Relaxed structures: BaVSn2F8

Films of BaVSn2F8 with (010) faces were cut to different thicknesses. Each has the bulk's composition, and bare surfaces. Indices refer to the conventional cell of the ordered crystal (P-1). The in-plane lattice was held at the bulk's, and all atoms relaxed.

BaVSn2F8 (P-1), spin-polarized, relaxed in r2SCAN+D3(BJ)-ATM:
{"group": "P-1", "cell": {"a": 4.861, "b": 5.5, "c": 7.242, "alpha": 94.72, "beta": 91.28, "gamma": 94.81}, "sites": [["Ba", "1a", 0, 0, 0], ["F", "2i", 0.1308, 0.2657, 0.72], ["F", "2i", 0.1511, 0.7441, 0.666], ["F", "2i", 0.3191, 0.0663, 0.3221], ["F", "2i", 0.4414, 0.7252, 0.9798], ["Sn", "2i", 0.4919, 0.5443, 0.717], ["V", "1b", 0, 0, 0.5]]}

The (010) surface of BaVSn2F8 (P-1), 5.5 Å film, spin-polarized, relaxed in r2SCAN:
12
Lattice="7.2672 -0.0108 0 -0.1006 4.9072 0 0 0 18.0136" pbc="T T F"
Sn 4.239 2.148 7.13
F 4.592 4.358 7.372
F 6.238 1.947 7.602
F 1.816 3.702 7.824
F 2.276 1.245 8.822
V 3.243 4.422 9.007
Ba 6.877 4.417 9.007
F 4.311 2.692 9.192
F 4.771 0.235 10.189
F 0.35 1.989 10.412
F 1.895 4.486 10.642
Sn 2.349 1.789 10.883

The (010) surface of BaVSn2F8 (P-1), 5.5 Å film, spin-polarized, relaxed in PBEsol:
12
Lattice="7.1732 -0.0001 0 -0.0922 4.8366 0 0 0 18.0136" pbc="T T F"
Sn 4.157 2.042 7.159
F 4.53 4.341 7.394
F 6.185 1.896 7.606
F 1.813 3.665 7.801
F 2.212 1.215 8.774
V 3.208 4.363 9.007
Ba 6.795 4.363 9.007
F 4.296 2.675 9.24
F 4.695 0.225 10.213
F 0.323 1.994 10.408
F 1.886 4.386 10.619
Sn 2.351 1.848 10.855

The (010) surface of BaVSn2F8 (P-1), 16.5 Å film, spin-polarized, relaxed in r2SCAN:
36
Lattice="7.2672 -0.0108 0 -0.1006 4.9072 0 0 0 29.0342" pbc="T T F"
Sn 4.314 2.2 6.933
F 6.339 2.601 6.971
F 4.879 0.317 7.769
F 2.274 3.806 7.775
Ba -0.07 4.31 8.812
F 4.586 2.792 8.903
V 3.456 4.482 9.26
F 2.144 1.087 9.369
F 7.116 2.207 10.445
F 5.197 0.009 10.547
F 2.095 3.614 10.55
Sn 1.601 1.806 11.541
Sn 4.786 1.632 12.003
F 6.624 1.361 12.982
F 1.479 3.392 13.106
F 4.253 4.812 13.117
F 4.321 2.431 14.131
V 2.954 3.942 14.517
Ba 6.588 3.937 14.517
F 1.687 0.547 14.903
F 1.655 3.072 15.917
F 4.429 4.493 15.928
F 6.652 1.605 16.052
Sn 1.223 1.345 17.031
Sn 4.408 1.171 17.493
F 0.811 2.968 18.487
F 3.813 4.271 18.485
F 6.16 0.759 18.59
F 3.865 1.891 19.666
V 2.452 3.403 19.774
F 1.422 0.185 20.132
Ba 5.977 3.574 20.222
F 1.13 2.661 21.265
F 3.634 4.079 21.259
F 6.937 0.366 22.063
Sn 1.694 0.777 22.101

The (010) surface of BaVSn2F8 (P-1), 16.5 Å film, spin-polarized, relaxed in PBEsol:
36
Lattice="7.1732 -0.0001 0 -0.0922 4.8366 0 0 0 29.0342" pbc="T T F"
Sn 3.964 2.22 6.942
F 5.995 2.677 6.898
F 4.615 0.318 7.767
F 2.093 3.749 7.757
Ba 6.887 4.202 8.801
F 4.315 2.782 8.944
F 1.884 1.085 9.241
V 3.215 4.47 9.248
F 6.814 2.15 10.398
F 4.938 0.006 10.487
F 1.854 3.631 10.512
Sn 1.463 1.735 11.503
Sn 4.658 1.658 11.971
F 6.553 1.309 12.965
F 1.497 3.318 13.14
F 4.159 4.723 13.106
F 4.241 2.403 14.173
V 2.921 3.89 14.517
Ba 6.508 3.89 14.517
F 1.695 0.54 14.861
F 1.684 3.057 15.928
F 4.346 4.462 15.894
F 6.556 1.634 16.07
Sn 1.277 1.286 17.064
Sn 4.472 1.208 17.531
F 0.997 2.938 18.548
F 3.989 4.149 18.522
F 6.294 0.793 18.636
F 4.051 1.859 19.793
V 2.628 3.31 19.786
F 1.62 0.161 20.091
Ba 6.129 3.578 20.234
F 1.32 2.625 21.268
F 3.75 4.031 21.277
F 7.113 0.266 22.136
Sn 1.972 0.724 22.092

The (010) surface of BaVSn2F8 (P-1), 16.5 Å film, spin-polarized, relaxed in r2SCAN+D3(BJ)-ATM:
36
Lattice="7.242 -0.0118 0 -0.101 4.8585 0 0 0 29.0342" pbc="T T F"
Sn 4.303 2.177 6.945
F 6.336 2.549 7
F 4.86 0.283 7.768
F 2.271 3.752 7.789
Ba -0.066 4.282 8.825
F 4.574 2.736 8.925
V 3.447 4.426 9.277
F 2.148 1.086 9.372
F 7.088 2.165 10.446
F 5.187 0.001 10.559
F 2.079 3.583 10.569
Sn 1.593 1.771 11.556
Sn 4.766 1.624 12.003
F 6.607 1.362 12.987
F 1.474 3.358 13.109
F 4.246 4.745 13.108
F 4.299 2.382 14.145
V 2.943 3.903 14.517
Ba 6.564 3.897 14.517
F 1.688 0.565 14.89
F 1.64 3.06 15.926
F 4.412 4.447 15.925
F 6.623 1.573 16.047
Sn 1.222 1.323 17.031
Sn 4.395 1.176 17.479
F 0.8 2.946 18.475
F 3.807 4.223 18.465
F 6.141 0.77 18.588
F 3.839 1.861 19.662
V 2.439 3.379 19.757
F 1.413 0.211 20.109
Ba 5.952 3.524 20.209
F 3.615 4.054 21.245
F 1.128 2.664 21.266
F 6.894 0.387 22.034
Sn 1.684 0.769 22.089
